Computed properties of GaAl7N4P4 (R3m)

The starting structure is that of AlN (F-43m), with 1/8 of the Al replaced by Ga and 1/2 of the N replaced by P in one ordered arrangement.

r2SCAN: meta-GGA DFT (our DFT code), gave the structure
HSE06: hybrid DFT (our DFT code), relaxed for itself
PBEsol: plane-wave DFT (our DFT code), relaxed for itself

Computing times, on virtual CPUs of a shared AMD EPYC server
Method | k-points | One run
r2SCAN (our DFT code) | 11×11×11 | 3 min on 2 CPUs
r2SCAN (VASP) | 11×11×11 | not given
PBEsol (our DFT code) | 11×11×11 | 3.6 min on 1 CPU
r2SCAN+D3(BJ)-ATM (our DFT code) | 11×11×11 | 1.7 min on 2 CPUs
HSE12s+SOC (our DFT code) | 6×6×6 | 3.1 min on 16 CPUs
HSE06 (our DFT code) | 10×10×10 | 2 min on 16 CPUs
One run is the wall time to compute the 16-atom cell from scratch, at fixed geometry with those k-points, plus any analysis of its bands, orbitals and charges, which differs between methods.

The formation energy's elemental references include orthorhombic P.

Band gap (eV): r2SCAN gives 0.00, HSE06 gives 0.25, PBEsol gives 0.00
Formation energy (eV/atom): r2SCAN gives −0.760, HSE06 gives −0.690, PBEsol gives −0.641
Volume per atom (Å³): r2SCAN gives 15.08, HSE06 gives 15.03, PBEsol gives 15.01

It has no band gap in r2SCAN.

At 0 K, the machine-learned potential PET-OMAD-S finds a vibration that is very soft or unstable.

The crystal is trigonal (R3m). Its primitive cell in POSCAR format:
GaAl7N4P4
1.0
3.4662 0 0
-1.7331 -3.0019 0
0 2.0012 -23.1815
N Al P Ga
4 7 4 1
Direct
0.6628 0.3255 0.9883
0.5316 0.0632 0.5948
0.3992 0.7984 0.1976
0.0309 0.0618 0.0927
0.0038 0.0076 0.0113
0.6355 0.271 0.9065
0.2538 0.5076 0.7614
0.8722 0.7444 0.6166
0.1218 0.2436 0.3654
0.7403 0.4805 0.2208
0.3721 0.7441 0.1162
0.2874 0.5749 0.8623
0.9059 0.8118 0.7177
0.1555 0.3111 0.4666
0.7739 0.5479 0.3218
0.5033 0.0067 0.51

Ga has 1 N at 1.97 and 3 P at 2.24 Å.